Relaxed structures: GaAl2N3

In GaAl2N3, one Ga atom in 4 was replaced by In or Hg. All runs used one cell of 24 atoms, in which the atoms and the lattice relaxed.

In substituting for Ga in GaAl2N3 (Cmc21), 1 in 4, relaxed in PBE (VASP):
24
Lattice="-3.1848 0.0035 5.1382 -3.1844 -0.004 -5.1379 1.5917 -8.2962 -0.0061" pbc="T T T"
N -3.185 -1.773 -3.22
N -1.592 -4.68 -3.02
Ga -3.177 -3.647 -2.558
Al -1.596 -0.9 -2.575
Al -1.592 -6.504 -2.537
N -1.594 -6.521 -0.609
N -3.092 -3.555 -0.612
N -0.093 -3.549 -0.612
N -4.766 -0.94 -0.639
N -1.605 -0.904 -0.642
Al -3.182 -7.433 -0.014
Al -0.003 -7.418 -0.011
In -4.777 -4.658 -0.007
Ga -1.593 -4.611 0.006
Al -3.169 -1.787 -0.002
Al -0.017 -1.775 -0.009
N -3.199 -7.379 1.917
N 0.014 -7.379 1.923
N -3.185 -1.765 1.926
N -1.593 -4.661 2.001
Al -1.593 -6.512 2.525
Ga -3.192 -3.643 2.582
Al -1.589 -0.901 2.564
N -1.591 -6.664 4.429

Hg substituting for Ga in GaAl2N3 (Cmc21), 1 in 4, spin-polarized, relaxed in PBE (VASP):
24
Lattice="-3.1699 0.0042 5.1566 -3.169 -0.0017 -5.1561 1.588 -8.3715 -0.0048" pbc="T T T"
N -3.172 -1.781 -3.233
N -1.582 -4.717 -2.934
Ga -3.169 -3.66 -2.58
Al -1.589 -0.899 -2.575
Al -1.578 -6.567 -2.546
N -1.581 -6.583 -0.61
N -3.018 -3.536 -0.636
N -0.152 -3.522 -0.633
N -4.736 -0.946 -0.64
N -1.607 -0.894 -0.643
Al -3.159 -7.507 -0.01
Al 0.002 -7.486 -0.006
Hg -4.76 -4.766 -0.019
Ga -1.585 -4.685 0.008
Al -3.153 -1.785 0.009
Al -0.021 -1.761 -0.002
N -3.181 -7.45 1.92
N 0.022 -7.449 1.927
N -3.168 -1.774 1.935
N -1.584 -4.705 1.998
Al -1.58 -6.572 2.534
Ga -3.166 -3.657 2.581
Al -1.581 -0.898 2.58
N -1.574 -6.829 4.409
